Trigonal AgHg3BiO6 from first principles

This crystal was built from AgHg3SbO6 (R-3c) by replacing Sb by Bi.

Structure relaxed by r2SCAN in the program VASP. Also run on that structure: G0W0@r2SCAN (VASP). Relaxed separately: PBEsol (VASP) and the machine-learned potential SevenNet-l3i5+D3(BJ).

Computing times, on virtual CPUs of a shared Intel Xeon server
Method | k-points | One run
r2SCAN (VASP) | 3×3×3 | 4.3 min on 2 CPUs
PBEsol (VASP) | 3×3×3 | 4.2 min on 1 CPU
SCAN+rVV10 (VASP) | 3×3×3 | 2.6 min on 6 CPUs
r2SCAN+D3(BJ) (VASP) | 3×3×3 | 5.1 min on 2 CPUs
HSE06 (VASP) | 2×2×2 | 3.1 min on 16 CPUs
G0W0@r2SCAN (VASP) | 2×2×2 | 39 min on 16 CPUs
SevenNet-l3i5+D3(BJ) | n/a | 1.1 s on 1 CPU
One run is the wall time to compute the 22-atom cell from scratch, at fixed geometry with those k-points, plus any analysis of its bands, orbitals and charges, which differs between methods.

The G0W0@r2SCAN gap is rough, as its basis and k-mesh aren't fully converged. Spin-orbit coupling is left out of the properties listed below, though the crystal holds Bi and Hg.

The crystal is trigonal, R-3c (No. 167, hexagonal axes), with a = 9.840 Å, c = 12.724 Å. Its sites are O 36f (0.1999, 0.0939, 0.0995); Ag 6a (0, 0, 1/4); Bi 6b (0, 0, 0); Hg 18e (0, 0.3354, 1/4). Ag has 6 O at 2.56 Å; Bi has 6 O at 2.12 Å.

At 0 K, PBEsol finds it unstable against strain.

Property | Method and value
Band gap (eV) | r2SCAN gives 0.44, G0W0@r2SCAN gives 1.41, PBEsol gives 0.09
Formation energy (eV/atom) | r2SCAN gives −0.518, PBEsol gives −0.473, SevenNet-l3i5+D3(BJ) gives −0.466
Volume per atom (Å³) | r2SCAN gives 16.16, PBEsol gives 15.92, SevenNet-l3i5+D3(BJ) gives 16.35
Harmonic-mean electron mass (m_e) | r2SCAN gives 0.583
Harmonic-mean hole mass (m_e) | r2SCAN gives 1.56

In r2SCAN the gap is direct; the valence edge is mainly O p and Ag d; the conduction edge is mainly O p and Hg d.